Relaxed structures: AuSbO2

Biaxial strain was applied to AuSbO2 in the (0001) plane. Positive strain is tensile. Indices refer to the conventional cell of the ordered crystal (R-3m). The atoms and the rest of the lattice relaxed, so that the only stress is the imposed one.

AuSbO2 (R-3m), relaxed in MS1 (VASP):
{"group": "R-3m", "cell": {"a": 3.646, "c": 18.157}, "sites": [["Au", "3a", 0, 0, 0], ["O", "6c", 0, 0, 0.1107], ["Sb", "3b", 0, 0, 0.5]]}

AuSbO2 (R-3m), relaxed in SCAN (VASP):
{"group": "R-3m", "cell": {"a": 3.635, "c": 18.021}, "sites": [["Au", "3a", 0, 0, 0], ["O", "6c", 0, 0, 0.111], ["Sb", "3b", 0, 0, 0.5]]}

AuSbO2 (R-3m), relaxed in HSE06 (VASP):
{"group": "R-3m", "cell": {"a": 3.613, "c": 18.248}, "sites": [["Au", "3a", 0, 0, 0], ["O", "6c", 0, 0, 0.1108], ["Sb", "3b", 0, 0, 0.5]]}

AuSbO2 (R-3m), relaxed in AM05 (SIESTA):
{"group": "R-3m", "cell": {"a": 3.626, "c": 18.449}, "sites": [["Au", "3a", 0, 0, 0], ["O", "6c", 0, 0, 0.1097], ["Sb", "3b", 0, 0, 0.5]]}

AuSbO2 (R-3m), -1% biaxial strain in the (0001) plane, relaxed in r2SCAN (VASP) (doubtful):
{"group": "R-3m", "cell": {"a": 3.576, "c": 18.473}, "sites": [["Au", "3a", 0, 0, 0], ["O", "6c", 0, 0, 0.1097], ["Sb", "3b", 0, 0, 0.5]]}

AuSbO2 (R-3m), -1% biaxial strain in the (0001) plane, relaxed in PBEsol (VASP):
{"group": "R-3m", "cell": {"a": 3.563, "c": 18.389}, "sites": [["Au", "3a", 0, 0, 0], ["O", "6c", 0, 0, 0.1092], ["Sb", "3b", 0, 0, 0.5]]}

AuSbO2 (R-3m), -1% biaxial strain in the (0001) plane, relaxed in MS1 (VASP):
{"group": "R-3m", "cell": {"a": 3.609, "c": 18.342}, "sites": [["Au", "3a", 0, 0, 0], ["O", "6c", 0, 0, 0.1097], ["Sb", "3b", 0, 0, 0.5]]}

AuSbO2 (R-3m), -1% biaxial strain in the (0001) plane, relaxed in SCAN (VASP):
{"group": "R-3m", "cell": {"a": 3.601, "c": 18.187}, "sites": [["Au", "3a", 0, 0, 0], ["O", "6c", 0, 0, 0.1101], ["Sb", "3b", 0, 0, 0.5]]}

AuSbO2 (R-3m), -1% biaxial strain in the (0001) plane, relaxed in HSE06 (VASP):
{"group": "R-3m", "cell": {"a": 3.575, "c": 18.428}, "sites": [["Au", "3a", 0, 0, 0], ["O", "6c", 0, 0, 0.1098], ["Sb", "3b", 0, 0, 0.5]]}

AuSbO2 (R-3m), -1% biaxial strain in the (0001) plane, relaxed in AM05 (SIESTA):
{"group": "R-3m", "cell": {"a": 3.59, "c": 18.627}, "sites": [["Au", "3a", 0, 0, 0], ["O", "6c", 0, 0, 0.1088], ["Sb", "3b", 0, 0, 0.5]]}

AuSbO2 (R-3m), -2% biaxial strain in the (0001) plane, relaxed in r2SCAN (VASP) (doubtful):
{"group": "R-3m", "cell": {"a": 3.54, "c": 18.658}, "sites": [["Au", "3a", 0, 0, 0], ["O", "6c", 0, 0, 0.1088], ["Sb", "3b", 0, 0, 0.5]]}

AuSbO2 (R-3m), -2% biaxial strain in the (0001) plane, relaxed in PBEsol (VASP):
{"group": "R-3m", "cell": {"a": 3.527, "c": 18.58}, "sites": [["Au", "3a", 0, 0, 0], ["O", "6c", 0, 0, 0.1083], ["Sb", "3b", 0, 0, 0.5]]}

AuSbO2 (R-3m), -2% biaxial strain in the (0001) plane, relaxed in MS1 (VASP):
{"group": "R-3m", "cell": {"a": 3.573, "c": 18.532}, "sites": [["Au", "3a", 0, 0, 0], ["O", "6c", 0, 0, 0.1088], ["Sb", "3b", 0, 0, 0.5]]}

AuSbO2 (R-3m), -2% biaxial strain in the (0001) plane, relaxed in SCAN (VASP):
{"group": "R-3m", "cell": {"a": 3.564, "c": 18.37}, "sites": [["Au", "3a", 0, 0, 0], ["O", "6c", 0, 0, 0.1091], ["Sb", "3b", 0, 0, 0.5]]}

AuSbO2 (R-3m), -2% biaxial strain in the (0001) plane, relaxed in HSE06 (VASP):
{"group": "R-3m", "cell": {"a": 3.539, "c": 18.604}, "sites": [["Au", "3a", 0, 0, 0], ["O", "6c", 0, 0, 0.1089], ["Sb", "3b", 0, 0, 0.5]]}

AuSbO2 (R-3m), -2% biaxial strain in the (0001) plane, relaxed in AM05 (SIESTA):
{"group": "R-3m", "cell": {"a": 3.554, "c": 18.822}, "sites": [["Au", "3a", 0, 0, 0], ["O", "6c", 0, 0, 0.1079], ["Sb", "3b", 0, 0, 0.5]]}

AuSbO2 (R-3m), -3% biaxial strain in the (0001) plane, relaxed in r2SCAN (VASP) (doubtful):
{"group": "R-3m", "cell": {"a": 3.503, "c": 18.846}, "sites": [["Au", "3a", 0, 0, 0], ["O", "6c", 0, 0, 0.1079], ["Sb", "3b", 0, 0, 0.5]]}

AuSbO2 (R-3m), -3% biaxial strain in the (0001) plane, relaxed in PBEsol (VASP):
{"group": "R-3m", "cell": {"a": 3.491, "c": 18.775}, "sites": [["Au", "3a", 0, 0, 0], ["O", "6c", 0, 0, 0.1073], ["Sb", "3b", 0, 0, 0.5]]}

AuSbO2 (R-3m), -3% biaxial strain in the (0001) plane, relaxed in MS1 (VASP):
{"group": "R-3m", "cell": {"a": 3.536, "c": 18.725}, "sites": [["Au", "3a", 0, 0, 0], ["O", "6c", 0, 0, 0.1078], ["Sb", "3b", 0, 0, 0.5]]}

AuSbO2 (R-3m), -3% biaxial strain in the (0001) plane, relaxed in SCAN (VASP):
{"group": "R-3m", "cell": {"a": 3.528, "c": 18.558}, "sites": [["Au", "3a", 0, 0, 0], ["O", "6c", 0, 0, 0.1082], ["Sb", "3b", 0, 0, 0.5]]}

AuSbO2 (R-3m), -3% biaxial strain in the (0001) plane, relaxed in HSE06 (VASP):
{"group": "R-3m", "cell": {"a": 3.502, "c": 18.781}, "sites": [["Au", "3a", 0, 0, 0], ["O", "6c", 0, 0, 0.1081], ["Sb", "3b", 0, 0, 0.5]]}

AuSbO2 (R-3m), -3% biaxial strain in the (0001) plane, relaxed in AM05 (SIESTA):
{"group": "R-3m", "cell": {"a": 3.518, "c": 19.02}, "sites": [["Au", "3a", 0, 0, 0], ["O", "6c", 0, 0, 0.1069], ["Sb", "3b", 0, 0, 0.5]]}

AuSbO2 (R-3m), -3% biaxial strain in the (0001) plane, other dimensions held, relaxed in r2SCAN (VASP) (doubtful):
{"group": "R-3m", "cell": {"a": 3.503, "c": 18.291}, "sites": [["Au", "3a", 0, 0, 0], ["O", "6c", 0, 0, 0.1095], ["Sb", "3b", 0, 0, 0.5]]}

AuSbO2 (R-3m), -3% biaxial strain in the (0001) plane, other dimensions held, relaxed in PBEsol (VASP):
{"group": "R-3m", "cell": {"a": 3.491, "c": 18.201}, "sites": [["Au", "3a", 0, 0, 0], ["O", "6c", 0, 0, 0.1091], ["Sb", "3b", 0, 0, 0.5]]}

AuSbO2 (R-3m), -3% biaxial strain in the (0001) plane, other dimensions held, relaxed in MS1 (VASP):
{"group": "R-3m", "cell": {"a": 3.536, "c": 18.157}, "sites": [["Au", "3a", 0, 0, 0], ["O", "6c", 0, 0, 0.1096], ["Sb", "3b", 0, 0, 0.5]]}

AuSbO2 (R-3m), -3% biaxial strain in the (0001) plane, other dimensions held, relaxed in SCAN (VASP):
{"group": "R-3m", "cell": {"a": 3.528, "c": 18.005}, "sites": [["Au", "3a", 0, 0, 0], ["O", "6c", 0, 0, 0.11], ["Sb", "3b", 0, 0, 0.5]]}

AuSbO2 (R-3m), -3% biaxial strain in the (0001) plane, other dimensions held, relaxed in HSE06 (VASP):
{"group": "R-3m", "cell": {"a": 3.502, "c": 18.266}, "sites": [["Au", "3a", 0, 0, 0], ["O", "6c", 0, 0, 0.1095], ["Sb", "3b", 0, 0, 0.5]]}

AuSbO2 (R-3m), -3% biaxial strain in the (0001) plane, other dimensions held, relaxed in AM05 (SIESTA):
{"group": "R-3m", "cell": {"a": 3.518, "c": 18.444}, "sites": [["Au", "3a", 0, 0, 0], ["O", "6c", 0, 0, 0.1086], ["Sb", "3b", 0, 0, 0.5]]}
